Relaxed structures from a DFT study of Si on Se's site in GeAsSe (Pnna)

They can include metastable forms and reference structures, such as a clean host or a free molecule. Learned potentials proposed many of the starting structures, and made any amorphous part.

A periodic cell (As32Ge32Se31Si, charge +1, atomic moments summing to 0.5 μB), relaxed in r2SCAN+rVV10:
96
Lattice="10.1717 10.1885 0 10.1717 -10.1885 0 10.1717 0 -11.9088" pbc="T T T"
As 18.184 -4.21 -10.56
Se 15.619 -1.636 -10.629
Se 12.391 1.492 -10.643
Se 17.469 1.549 -10.609
Se 20.719 8.509 -10.604
As 20.057 -6.005 -10.529
Se 25.762 -1.619 -10.532
Se 22.515 1.412 -10.521
Se 27.471 1.694 -10.434
As 13.134 -4.296 -10.321
As 25.004 4.091 -10.327
As 14.824 4.225 -10.28
As 19.958 4.176 -10.335
As 18.194 5.903 -10.334
As 23.226 -4.238 -10.163
Se 20.832 -1.917 -10.222
Ge 19.038 -7.672 -9.068
Ge 11.481 -0.084 -9.139
Ge 16.517 -0.026 -9.142
Ge 26.687 -0.051 -9.026
Ge 13.754 2.468 -8.952
Ge 16.572 -5.065 -8.906
Ge 14.231 -2.584 -8.94
Ge 21.629 -0.101 -8.932
Ge 18.862 2.495 -8.922
Ge 23.883 2.453 -8.872
Ge 19.299 7.585 -8.923
Ge 19.061 -2.69 -8.815
Ge 24.414 -2.573 -8.798
Ge 21.513 -5.215 -8.651
Ge 16.537 5.043 -8.699
Ge 21.609 5.059 -8.72
As 8.07 -0.901 -7.492
As 13.133 -0.926 -7.501
As 18.123 -0.875 -7.475
As 9.818 0.84 -7.544
As 14.873 0.828 -7.528
As 19.903 0.826 -7.448
As 25.049 0.858 -7.415
Se 18.062 -6.173 -7.299
Se 15.709 -3.532 -7.321
As 23.342 -0.899 -7.339
Se 12.277 3.295 -7.291
Si 19.776 -4.355 -7.177
Se 10.538 -3.527 -7.237
Se 17.457 3.435 -7.244
Se 22.486 3.451 -7.23
Se 15.712 6.669 -7.189
Se 14.93 -6.693 -4.663
Se 13.023 6.651 -4.659
Se 8.012 -3.498 -4.601
Se 13.093 -3.513 -4.645
Se 18.249 -3.498 -4.623
Se 9.842 3.473 -4.599
Se 14.888 3.475 -4.632
Se 19.969 3.484 -4.615
As 5.498 -0.886 -4.375
As 10.577 -0.887 -4.389
As 15.649 -0.893 -4.382
As 20.743 -0.882 -4.387
As 12.337 0.844 -4.382
As 7.243 0.862 -4.398
As 17.389 0.862 -4.388
As 22.48 0.869 -4.38
Ge 13.996 -5.116 -3.169
Ge 13.978 5.088 -3.166
Ge 8.904 -5.105 -3.128
Ge 8.928 5.076 -3.115
Ge 11.678 -2.562 -2.978
Ge 16.752 -2.553 -2.956
Ge 6.15 2.543 -2.98
Ge 16.297 2.536 -2.954
Ge 11.664 7.631 -2.965
Ge 11.217 -7.648 -2.948
Ge 6.602 -2.539 -2.937
Ge 11.275 2.518 -2.932
Ge 3.822 0.004 -2.79
Ge 8.916 0 -2.788
Ge 13.991 -0.028 -2.759
Ge 19.069 -0.001 -2.793
As 15.652 -4.234 -1.555
As 15.634 5.977 -1.551
As 12.337 -5.975 -1.541
As 10.592 -4.229 -1.548
As 7.236 4.212 -1.537
As 12.342 4.22 -1.522
As 17.384 4.23 -1.53
As 10.587 5.96 -1.517
Se 9.784 -8.598 -1.292
Se 2.921 -1.606 -1.317
Se 8.01 -1.567 -1.277
Se 13.056 -1.613 -1.282
Se 18.17 -1.602 -1.304
Se 4.725 1.611 -1.311
Se 9.82 1.594 -1.293
Se 14.888 1.581 -1.279

A periodic cell (As16Ge16Se15Si), relaxed in r2SCAN+rVV10:
48
Lattice="10.1717 0 0 0 10.1885 0 0 0 11.9088" pbc="T T T"
As 8.015 5.956 1.241
Se 2.224 1.387 1.255
As 9.864 4.224 1.267
Se 5.38 8.672 1.253
Se 7.079 1.804 1.424
Se 0.543 8.279 1.536
As 4.636 4.155 1.605
As 2.935 5.933 1.647
Ge 6.306 0.028 2.793
Ge 8.866 2.583 2.783
Ge 1.297 10.087 2.841
Ge 3.513 2.447 2.958
Ge 6.448 5.143 2.966
Ge 8.998 7.421 3.004
Ge 4.077 7.652 2.969
Ge 1.125 5.093 3.144
As 9.741 0.865 4.323
As 8 9.294 4.271
As 4.676 0.887 4.436
Se 2.01 3.359 4.526
Se 5.621 6.731 4.535
As 2.983 9.284 4.455
Se 7.985 4.122 4.566
Si 9.771 5.985 4.829
Se 4.672 3.541 7.188
Se 2.8 6.692 7.18
Se 9.784 3.482 7.348
Se 8.002 6.769 7.291
As 2.099 0.946 7.531
As 7.196 0.933 7.478
As 5.46 9.345 7.486
As 0.352 9.376 7.479
Ge 3.746 5.13 8.676
Ge 8.855 5.129 8.768
Ge 6.071 2.608 8.881
Ge 1.446 7.682 8.876
Ge 1.016 2.565 9.04
Ge 6.541 7.692 8.953
Ge 3.784 0.032 9.088
Ge 8.852 0.056 9.1
As 7.124 4.29 10.328
As 0.361 6.029 10.336
As 5.375 6.018 10.31
As 2.116 4.312 10.367
Se 2.869 8.606 10.548
Se 4.666 1.66 10.561
Se 7.962 8.666 10.606
Se 9.722 1.618 10.656

A periodic cell (As16Ge16Se15Si), relaxed in r2SCAN+rVV10:
48
Lattice="10.1717 0 0 0 10.1885 0 0 0 11.9088" pbc="T T T"
Se 10.148 8.747 1.135
Se 2.12 1.726 1.208
Se 5.659 8.591 1.168
As 3.055 5.683 1.386
Se 7.249 1.649 1.475
As 4.85 4.032 1.596
As 9.853 4.255 1.807
As 8.116 5.975 1.782
Ge 1.018 0.123 2.505
Ge 4.139 7.479 2.575
Ge 6.338 10.132 2.856
Ge 3.563 2.442 3
Ge 9.3 7.676 3.14
Ge 8.665 2.594 3.172
Ge 6.371 5.061 3.267
Ge 1.442 5.28 3.292
As 2.663 9.015 3.788
As 4.402 0.547 4.393
As 9.795 0.844 4.445
Se 5.281 6.735 4.546
As 7.998 9.3 4.467
Se 2.292 3.529 4.676
Se 7.186 3.479 4.819
Si 0.963 7.218 4.769
Se 7.945 6.596 7.185
Se 4.684 3.438 7.346
Se 9.789 3.475 7.261
Se 2.818 6.574 7.258
As 2.171 0.89 7.524
As 7.207 0.907 7.502
As 0.425 9.312 7.496
As 5.455 9.335 7.479
Ge 8.858 5.067 8.741
Ge 3.772 5.057 8.803
Ge 6.547 7.608 8.838
Ge 1.467 7.609 8.93
Ge 1.016 2.533 8.953
Ge 6.122 2.526 9.016
Ge 3.807 10.167 9.14
Ge 8.883 10.168 9.07
As 5.459 5.982 10.336
As 2.068 4.219 10.395
As 7.2 4.256 10.404
As 0.33 5.962 10.355
Se 7.988 8.521 10.497
Se 9.738 1.582 10.596
Se 2.911 8.53 10.591
Se 4.718 1.54 10.668

A periodic cell (As16Ge16Se15Si, charge +2), relaxed in r2SCAN+rVV10:
48
Lattice="10.1717 0 0 0 10.1885 0 0 0 11.9088" pbc="T T T"
Se 0.516 8.627 1.177
As 9.704 4.146 1.335
As 8.006 5.922 1.345
Se 5.418 8.626 1.287
Se 7.11 1.591 1.357
Se 2.205 1.718 1.439
As 2.979 5.994 1.484
As 4.662 4.222 1.654
Ge 1.28 0.013 2.779
Ge 9.381 7.418 2.765
Ge 8.656 2.535 2.885
Ge 0.977 5.433 2.869
Ge 4.042 7.645 2.943
Ge 6.386 10.102 2.851
Ge 3.62 2.588 3.123
Ge 6.422 5.157 3.104
As 9.746 0.847 4.329
As 8.201 9.118 4.315
As 2.906 9.28 4.386
As 4.671 0.808 4.546
Se 1.751 3.76 4.516
Se 7.431 3.64 4.61
Se 5.512 6.748 4.596
Si 0.765 5.42 6.026
Se 4.659 3.517 7.181
Se 2.675 6.526 7.198
Se 8.091 6.688 7.256
As 7.254 0.951 7.417
Se 9.914 3.604 7.367
As 5.552 9.356 7.372
As 2.13 0.932 7.47
As 0.383 9.365 7.46
Ge 3.801 5.052 8.747
Ge 6.084 2.574 8.857
Ge 8.857 5.169 8.893
Ge 6.62 7.712 8.854
Ge 3.862 0.012 8.979
Ge 1.39 7.707 8.958
Ge 8.874 0.063 9.06
Ge 1.167 2.524 9.091
As 7.103 4.258 10.348
As 5.446 6.076 10.262
As 2.163 4.304 10.45
As 0.378 6.037 10.449
Se 3.035 8.533 10.436
Se 4.684 1.605 10.517
Se 9.695 1.696 10.573
Se 7.979 8.669 10.559

A periodic cell (As32Ge32Se31Si, charge +2), relaxed in r2SCAN+rVV10:
96
Lattice="10.1717 10.1885 0 10.1717 -10.1885 0 10.1717 0 -11.9088" pbc="T T T"
Se 27.936 1.508 -10.672
Se 25.772 -1.431 -10.588
Se 17.576 1.421 -10.575
Se 12.357 1.555 -10.565
Se 20.792 8.536 -10.565
Se 15.77 -1.77 -10.489
Se 22.743 1.299 -10.514
As 14.88 -5.936 -10.442
As 23.445 -4.368 -10.404
As 13.115 -4.205 -10.37
As 15.015 4.087 -10.374
As 20.01 4.152 -10.369
As 18.289 5.915 -10.369
Se 20.614 -1.815 -10.27
As 20.093 -5.876 -10.006
As 18.323 -4.153 -9.843
Ge 11.524 -0.065 -9.07
Ge 26.926 0.025 -9.143
Ge 24.486 -2.636 -8.993
Ge 16.657 -0.119 -9.046
Ge 21.629 -0.112 -8.978
Ge 13.87 2.446 -8.955
Ge 24.038 2.579 -8.972
Ge 19.018 -7.77 -8.892
Ge 14.238 -2.615 -8.873
Ge 18.913 2.501 -8.928
Ge 19.389 7.558 -8.909
Ge 16.631 5.027 -8.768
Ge 21.656 5.048 -8.76
Ge 16.418 -5.165 -8.676
Ge 21.947 -5.043 -8.567
Ge 19.412 -2.554 -8.304
As 15.436 -8.825 -7.503
As 23.137 -1.278 -7.453
As 8.105 -0.966 -7.487
As 13.189 -0.913 -7.459
As 14.956 0.798 -7.514
As 9.875 0.768 -7.415
As 20.052 0.954 -7.409
Se 17.164 -7.062 -7.3
Se 17.5 3.448 -7.264
Se 22.595 3.442 -7.299
Se 15.739 6.661 -7.314
Se 10.607 -3.577 -7.231
As 18.237 -0.728 -7.227
Se 12.576 3.422 -7.204
Se 15.475 -3.677 -7.123
Si 21.572 -3.104 -7.15
Se 12.803 6.722 -4.881
Se 8.022 -3.48 -4.654
Se 18.119 -3.539 -4.66
Se 14.845 3.417 -4.694
Se 9.766 3.489 -4.689
Se 14.839 -6.716 -4.563
Se 13.054 -3.497 -4.561
Se 19.968 3.511 -4.649
As 10.549 -0.92 -4.351
As 5.486 -0.849 -4.444
As 20.67 -0.782 -4.43
As 12.301 0.819 -4.37
As 7.231 0.882 -4.378
As 22.484 0.895 -4.433
As 15.598 -0.868 -4.324
As 17.311 0.916 -4.35
Ge 13.857 5.059 -3.345
Ge 8.88 -5.09 -3.153
Ge 8.835 5.049 -3.176
Ge 13.971 -5.085 -3.086
Ge 11.23 -7.614 -2.999
Ge 6.581 -2.51 -3.03
Ge 16.752 -2.544 -2.961
Ge 11.175 2.521 -3.011
Ge 11.503 7.677 -3.039
Ge 11.634 -2.566 -2.89
Ge 6.102 2.514 -2.918
Ge 16.221 2.589 -2.918
Ge 3.809 0.001 -2.841
Ge 8.883 -0.022 -2.768
Ge 19.017 0.072 -2.786
Ge 13.935 -0.004 -2.698
As 12.268 4.25 -1.653
As 15.513 6.024 -1.723
As 17.303 4.331 -1.573
As 10.497 5.97 -1.599
As 12.294 -5.98 -1.506
As 10.526 -4.256 -1.497
As 15.67 -4.213 -1.52
As 7.215 4.198 -1.519
Se 13.094 8.473 -1.474
Se 9.849 -8.576 -1.313
Se 7.932 -1.599 -1.289
Se 18.212 -1.598 -1.328
Se 4.706 1.515 -1.266
Se 9.784 1.607 -1.31
Se 12.995 -1.575 -1.204
Se 14.839 1.627 -1.238

A periodic cell (As16Ge16Se15Si, charge +2), relaxed in HSE06:
48
Lattice="10.1717 0 0 0 10.1885 0 0 0 11.9088" pbc="T T T"
Se 7.63 1.338 1.195
As 4.723 4.111 1.333
As 3.048 5.867 1.291
Se 2.224 1.319 1.399
Se 5.404 8.695 1.354
As 9.739 4.227 1.649
Se 0.333 8.279 1.726
As 8.011 5.974 1.824
Ge 6.489 0.029 2.761
Ge 3.609 2.577 2.869
Ge 4.03 7.52 2.882
Ge 8.749 2.404 2.958
Ge 1.444 5.074 2.978
Ge 1.222 10.123 3.012
Ge 6.18 4.967 3.087
Ge 8.848 7.548 3.514
Si 0.953 7.211 3.853
As 5.171 1.383 4.338
Se 6.904 3.124 4.512
As 2.631 8.787 4.508
As 9.745 0.868 4.594
Se 2.273 3.569 4.555
Se 5.309 6.515 4.618
As 7.865 9.425 4.632
Se 9.752 3.557 7.215
Se 7.945 6.727 7.231
Se 4.672 3.497 7.345
Se 2.84 6.715 7.252
As 2.165 0.933 7.506
As 0.404 9.389 7.5
As 5.446 9.392 7.542
As 7.179 0.961 7.584
Ge 8.848 5.135 8.71
Ge 3.769 5.155 8.745
Ge 1.018 2.615 8.868
Ge 1.46 7.694 8.918
Ge 6.577 7.717 8.908
Ge 6.073 2.595 9.041
Ge 8.897 0.052 9.1
Ge 3.777 0.053 9.156
As 2.069 4.295 10.308
As 0.336 6.014 10.294
As 5.444 6.065 10.306
As 7.181 4.34 10.354
Se 9.811 1.666 10.545
Se 2.853 8.623 10.595
Se 8.026 8.616 10.563
Se 4.668 1.616 10.683

A periodic cell (As16Ge16Se15Si, charge +1, net moment 1 μB), relaxed in HSE06:
48
Lattice="10.1717 0 0 0 10.1885 0 0 0 11.9088" pbc="T T T"
Se 2.12 1.374 1.295
As 7.994 5.943 1.309
Se 5.389 8.609 1.277
Se 7.095 1.769 1.424
As 9.866 4.219 1.383
As 4.575 4.164 1.637
Se 0.52 8.193 1.703
As 2.877 5.925 1.77
Ge 6.274 0.015 2.77
Ge 8.841 2.526 2.809
Ge 3.46 2.421 2.946
Ge 1.278 10.065 2.914
Ge 6.39 5.118 2.99
Ge 8.852 7.479 3.039
Ge 4.088 7.651 3.02
Ge 1.126 5 3.265
As 7.924 9.326 4.335
As 9.706 0.838 4.373
As 4.664 0.885 4.401
As 2.998 9.288 4.493
Se 1.992 3.26 4.583
Se 7.85 3.997 4.57
Se 5.632 6.713 4.56
Si 9.532 5.842 4.721
Se 4.683 3.539 7.205
Se 2.819 6.733 7.178
Se 8.118 6.78 7.212
Se 9.845 3.555 7.273
As 2.159 0.957 7.52
As 7.22 0.974 7.467
As 0.405 9.418 7.476
As 5.492 9.399 7.452
Ge 3.777 5.163 8.644
Ge 8.912 5.154 8.725
Ge 6.09 2.625 8.881
Ge 1.479 7.714 8.873
Ge 6.603 7.736 8.855
Ge 1.071 2.611 8.966
Ge 3.829 0.049 9.084
Ge 8.887 0.097 9.053
As 5.455 6.064 10.211
As 2.145 4.346 10.314
As 7.18 4.326 10.273
As 0.389 6.048 10.306
Se 2.917 8.619 10.523
Se 8.016 8.658 10.515
Se 4.695 1.675 10.552
Se 9.737 1.707 10.553

A periodic cell (As16Ge16Se15Si), relaxed in HSE06:
48
Lattice="10.1717 0 0 0 10.1885 0 0 0 11.9088" pbc="T T T"
Se 2.07 1.422 1.329
Se 7.396 1.548 1.304
Se 5.517 8.575 1.272
As 4.71 4.101 1.478
As 3.037 5.863 1.457
As 9.772 4.219 1.579
As 8.017 5.924 1.619
Se 0.555 8.161 1.968
Ge 6.375 0.003 2.747
Ge 3.533 2.482 2.882
Ge 4.089 7.593 2.892
Ge 8.736 2.516 3.006
Ge 1.313 10.16 3.026
Ge 6.318 4.964 3.108
Ge 1.321 5.145 3.098
Ge 8.85 7.376 3.443
As 4.748 0.935 4.313
Si 0.871 7.165 4.283
As 3.112 9.275 4.449
As 9.727 0.841 4.514
Se 2.186 3.496 4.543
As 7.894 9.366 4.476
Se 7.263 3.443 4.624
Se 5.444 6.593 4.574
Se 9.787 3.545 7.238
Se 2.818 6.689 7.218
Se 7.996 6.721 7.24
Se 4.663 3.502 7.282
As 2.145 0.925 7.503
As 7.194 0.955 7.519
As 0.393 9.375 7.481
As 5.475 9.374 7.514
Ge 3.764 5.14 8.713
Ge 8.864 5.117 8.726
Ge 1.027 2.603 8.908
Ge 1.454 7.674 8.893
Ge 6.595 7.696 8.894
Ge 6.066 2.587 8.966
Ge 3.786 0.028 9.113
Ge 8.885 0.06 9.072
As 2.087 4.302 10.328
As 7.161 4.31 10.327
As 0.344 6.014 10.312
As 5.439 6.045 10.28
Se 9.759 1.671 10.548
Se 8.022 8.628 10.546
Se 4.652 1.625 10.615
Se 2.885 8.584 10.551

A periodic cell (As16Ge16Se15Si, charge -1, net moment 1 μB), relaxed in HSE06:
48
Lattice="10.1717 0 0 0 10.1885 0 0 0 11.9088" pbc="T T T"
Se 0.144 8.734 1.174
Se 2.171 1.624 1.33
Se 5.478 8.65 1.255
Se 7.252 1.678 1.42
As 3.048 5.795 1.497
As 4.802 4.114 1.616
As 9.869 4.234 1.705
As 8.128 5.946 1.652
Ge 1.177 10.177 2.693
Ge 6.318 0.025 2.834
Ge 4.056 7.576 2.807
Ge 3.607 2.489 3.028
Ge 9.27 7.643 3.041
Ge 8.707 2.575 3.072
Ge 6.416 5.095 3.193
Ge 1.362 5.265 3.258
As 2.688 9.019 4.231
As 4.601 0.759 4.404
As 9.755 0.819 4.399
As 7.984 9.28 4.356
Se 2.254 3.551 4.636
Se 5.423 6.731 4.567
Se 7.319 3.56 4.726
Si 0.773 7.108 4.705
Se 2.845 6.609 7.247
Se 8.041 6.686 7.232
Se 4.685 3.466 7.289
Se 9.816 3.496 7.266
As 2.144 0.887 7.516
As 7.236 0.909 7.496
As 0.41 9.315 7.493
As 5.496 9.349 7.462
Ge 8.896 5.088 8.736
Ge 3.794 5.077 8.758
Ge 1.032 2.548 8.948
Ge 6.115 2.548 8.946
Ge 1.488 7.622 8.906
Ge 6.592 7.65 8.853
Ge 8.898 0.006 9.082
Ge 3.823 10.182 9.085
As 7.194 4.267 10.333
As 0.369 5.974 10.338
As 5.476 6.001 10.291
As 2.104 4.245 10.365
Se 2.94 8.554 10.536
Se 7.991 8.58 10.529
Se 4.697 1.588 10.589
Se 9.752 1.619 10.58

A periodic cell (As16Ge16Se15Si, charge -2), relaxed in HSE06:
48
Lattice="10.1717 0 0 0 10.1885 0 0 0 11.9088" pbc="T T T"
Se 0.108 8.811 1.127
Se 2.265 1.541 1.441
Se 7.238 1.686 1.435
Se 5.352 8.749 1.352
As 3.103 5.785 1.501
As 9.889 4.22 1.615
As 8.135 5.935 1.557
As 4.812 4.07 1.661
Ge 1.191 10.099 2.757
Ge 6.258 0.118 2.948
Ge 3.991 7.577 2.894
Ge 9.243 7.648 2.944
Ge 8.742 2.589 3.029
Ge 3.682 2.462 3.157
Ge 6.454 5.116 3.156
Ge 1.359 5.239 3.185
As 7.982 9.26 4.318
As 9.734 0.82 4.382
As 2.378 8.697 4.355
As 4.741 0.897 4.581
Se 2.21 3.564 4.634
Se 5.474 6.735 4.562
Se 7.509 3.716 4.711
Si 0.607 6.971 4.659
Se 4.669 3.461 7.236
Se 2.86 6.614 7.243
Se 8.062 6.707 7.236
Se 9.84 3.51 7.265
As 5.493 9.319 7.426
As 2.127 0.878 7.496
As 7.233 0.879 7.458
As 0.392 9.306 7.489
Ge 3.792 5.055 8.743
Ge 8.9 5.092 8.731
Ge 6.11 2.541 8.884
Ge 1.493 7.62 8.897
Ge 6.586 7.641 8.852
Ge 1.031 2.538 8.953
Ge 3.824 10.171 9.048
Ge 8.879 0.002 9.084
As 7.19 4.241 10.303
As 0.379 5.968 10.333
As 5.472 5.981 10.283
As 2.11 4.236 10.371
Se 4.702 1.587 10.543
Se 2.939 8.567 10.525
Se 7.96 8.585 10.541
Se 9.725 1.633 10.573

A periodic cell (As16Ge16Se15Si, charge +2), relaxed in DD-RSH-CAM:
48
Lattice="10.1717 0 0 0 10.1885 0 0 0 11.9088" pbc="T T T"
Se 7.628 1.337 1.194
As 4.723 4.107 1.326
As 3.05 5.867 1.282
Se 5.407 8.693 1.349
Se 2.217 1.32 1.395
As 9.739 4.226 1.643
Se 0.339 8.275 1.73
As 8.011 5.975 1.817
Ge 6.488 0.027 2.76
Ge 3.603 2.575 2.866
Ge 4.033 7.521 2.88
Ge 8.748 2.403 2.958
Ge 1.446 5.074 2.975
Ge 1.222 10.124 3.012
Ge 6.18 4.965 3.085
Ge 8.846 7.546 3.515
Si 0.958 7.213 3.863
As 5.166 1.381 4.341
Se 6.901 3.122 4.512
As 2.64 8.794 4.511
As 9.746 0.871 4.601
Se 2.269 3.567 4.554
Se 5.312 6.515 4.617
As 7.864 9.427 4.638
Se 9.751 3.558 7.214
Se 7.944 6.725 7.229
Se 4.672 3.497 7.346
Se 2.84 6.715 7.251
As 2.166 0.934 7.501
As 0.404 9.388 7.493
As 5.445 9.391 7.535
As 7.179 0.963 7.58
Ge 8.847 5.135 8.711
Ge 3.768 5.156 8.747
Ge 1.016 2.616 8.869
Ge 1.462 7.695 8.919
Ge 6.579 7.718 8.908
Ge 6.071 2.595 9.044
Ge 8.898 0.052 9.099
Ge 3.778 0.053 9.157
As 2.069 4.294 10.315
As 0.334 6.016 10.301
As 5.442 6.068 10.313
As 7.181 4.34 10.363
Se 9.809 1.667 10.547
Se 2.855 8.624 10.596
Se 8.029 8.616 10.564
Se 4.666 1.616 10.687

A periodic cell (As16Ge16Se15Si, charge +1, net moment 1 μB), relaxed in DD-RSH-CAM:
48
Lattice="10.1717 0 0 0 10.1885 0 0 0 11.9088" pbc="T T T"
Se 2.119 1.375 1.293
As 7.993 5.941 1.3
Se 5.392 8.611 1.275
Se 7.095 1.77 1.422
As 9.866 4.217 1.374
As 4.577 4.162 1.627
Se 0.521 8.194 1.702
As 2.879 5.926 1.762
Ge 6.276 0.016 2.77
Ge 8.841 2.527 2.81
Ge 3.46 2.421 2.945
Ge 1.279 10.066 2.914
Ge 6.39 5.116 2.989
Ge 8.851 7.478 3.038
Ge 4.09 7.652 3.019
Ge 1.127 5.001 3.261
As 7.923 9.325 4.344
As 9.706 0.838 4.379
As 4.663 0.884 4.405
As 2.996 9.285 4.502
Se 1.992 3.262 4.584
Se 7.851 3.998 4.571
Se 5.633 6.712 4.561
Si 9.532 5.841 4.726
Se 4.682 3.539 7.203
Se 2.82 6.732 7.176
Se 8.116 6.78 7.213
Se 9.843 3.554 7.273
As 5.494 9.399 7.448
As 2.161 0.961 7.512
As 7.223 0.977 7.457
As 0.406 9.419 7.471
Ge 3.777 5.163 8.645
Ge 8.912 5.154 8.727
Ge 6.088 2.624 8.881
Ge 1.48 7.713 8.873
Ge 6.603 7.735 8.857
Ge 1.069 2.611 8.968
Ge 3.827 0.049 9.083
Ge 8.885 0.097 9.053
As 5.452 6.066 10.22
As 2.146 4.345 10.322
As 7.179 4.325 10.279
As 0.388 6.05 10.314
Se 2.918 8.618 10.525
Se 8.017 8.657 10.518
Se 4.692 1.675 10.553
Se 9.734 1.706 10.555

A periodic cell (As16Ge16Se15Si), relaxed in DD-RSH-CAM:
48
Lattice="10.1717 0 0 0 10.1885 0 0 0 11.9088" pbc="T T T"
Se 2.067 1.421 1.328
Se 7.396 1.548 1.304
Se 5.518 8.576 1.27
As 3.039 5.864 1.448
As 4.711 4.098 1.471
As 9.772 4.217 1.571
As 8.017 5.925 1.61
Se 0.557 8.158 1.97
Ge 6.375 0.003 2.748
Ge 3.53 2.482 2.881
Ge 4.09 7.593 2.891
Ge 8.736 2.516 3.007
Ge 1.314 10.158 3.027
Ge 6.319 4.963 3.107
Ge 1.321 5.145 3.094
Ge 8.849 7.374 3.443
As 4.749 0.938 4.319
Si 0.874 7.166 4.29
As 9.727 0.841 4.52
Se 2.185 3.497 4.544
As 3.112 9.274 4.456
As 7.893 9.365 4.484
Se 7.265 3.445 4.627
Se 5.445 6.592 4.575
Se 9.786 3.546 7.236
Se 2.818 6.689 7.216
Se 7.996 6.72 7.237
Se 4.662 3.503 7.28
As 2.146 0.927 7.497
As 7.194 0.957 7.513
As 0.393 9.374 7.475
As 5.474 9.374 7.506
Ge 3.763 5.139 8.714
Ge 8.864 5.117 8.726
Ge 1.025 2.604 8.908
Ge 1.455 7.674 8.894
Ge 6.597 7.696 8.893
Ge 6.064 2.588 8.967
Ge 3.786 0.028 9.112
Ge 8.884 0.06 9.072
As 2.087 4.301 10.335
As 7.161 4.31 10.335
As 0.343 6.016 10.318
As 5.438 6.048 10.286
Se 9.758 1.672 10.55
Se 8.023 8.628 10.547
Se 4.65 1.626 10.616
Se 2.887 8.583 10.552

A periodic cell (As16Ge16Se15Si, charge -1, net moment 1 μB), relaxed in DD-RSH-CAM:
48
Lattice="10.1717 0 0 0 10.1885 0 0 0 11.9088" pbc="T T T"
Se 0.145 8.736 1.169
Se 2.169 1.625 1.328
Se 5.479 8.651 1.252
Se 7.25 1.677 1.419
As 3.049 5.795 1.489
As 4.804 4.112 1.609
As 8.127 5.945 1.643
As 9.87 4.23 1.698
Ge 1.177 10.177 2.692
Ge 6.317 0.024 2.834
Ge 4.059 7.575 2.807
Ge 3.605 2.489 3.027
Ge 9.272 7.642 3.037
Ge 8.706 2.574 3.072
Ge 6.417 5.095 3.193
Ge 1.361 5.265 3.257
As 2.688 9.017 4.235
As 4.6 0.759 4.41
As 9.755 0.818 4.406
As 7.983 9.277 4.361
Se 2.253 3.552 4.638
Se 5.424 6.731 4.569
Se 7.32 3.562 4.729
Si 0.773 7.108 4.714
Se 2.847 6.609 7.246
Se 8.04 6.684 7.229
Se 4.685 3.467 7.287
Se 9.815 3.497 7.265
As 2.145 0.889 7.509
As 7.237 0.91 7.489
As 0.41 9.315 7.487
As 5.496 9.348 7.455
Ge 8.895 5.088 8.736
Ge 3.794 5.076 8.759
Ge 1.03 2.549 8.949
Ge 6.114 2.549 8.947
Ge 1.489 7.622 8.907
Ge 6.594 7.649 8.853
Ge 8.898 0.007 9.082
Ge 3.823 10.182 9.084
As 7.195 4.266 10.341
As 0.368 5.976 10.344
As 5.475 6.003 10.298
As 2.103 4.245 10.373
Se 2.942 8.554 10.538
Se 7.993 8.579 10.53
Se 4.696 1.589 10.591
Se 9.75 1.619 10.582

A periodic cell (As16Ge16Se15Si, charge -2), relaxed in DD-RSH-CAM:
48
Lattice="10.1717 0 0 0 10.1885 0 0 0 11.9088" pbc="T T T"
Se 0.108 8.813 1.124
Se 5.353 8.75 1.348
Se 2.263 1.542 1.439
Se 7.236 1.686 1.435
As 3.106 5.787 1.495
As 8.134 5.934 1.547
As 9.889 4.215 1.607
As 4.814 4.068 1.655
Ge 1.191 10.099 2.757
Ge 6.258 0.116 2.947
Ge 3.996 7.579 2.894
Ge 9.245 7.647 2.941
Ge 8.74 2.589 3.03
Ge 3.678 2.462 3.155
Ge 6.456 5.117 3.156
Ge 1.358 5.239 3.184
As 7.981 9.257 4.324
As 9.733 0.819 4.389
As 2.382 8.7 4.36
As 4.737 0.895 4.584
Se 2.208 3.564 4.636
Se 5.477 6.735 4.563
Se 7.511 3.719 4.713
Si 0.607 6.971 4.668
Se 4.669 3.462 7.235
Se 2.862 6.614 7.243
Se 8.061 6.705 7.234
Se 9.84 3.512 7.263
As 5.492 9.318 7.42
As 2.127 0.879 7.489
As 7.233 0.88 7.452
As 0.392 9.305 7.483
Ge 3.792 5.055 8.745
Ge 8.899 5.092 8.732
Ge 6.109 2.542 8.885
Ge 1.494 7.62 8.898
Ge 6.587 7.64 8.852
Ge 1.029 2.539 8.954
Ge 3.825 10.172 9.048
Ge 8.879 0.003 9.084
As 7.19 4.24 10.312
As 0.378 5.97 10.339
As 5.471 5.982 10.29
As 2.109 4.235 10.379
Se 4.7 1.588 10.544
Se 2.941 8.567 10.526
Se 7.964 8.584 10.543
Se 9.723 1.635 10.575
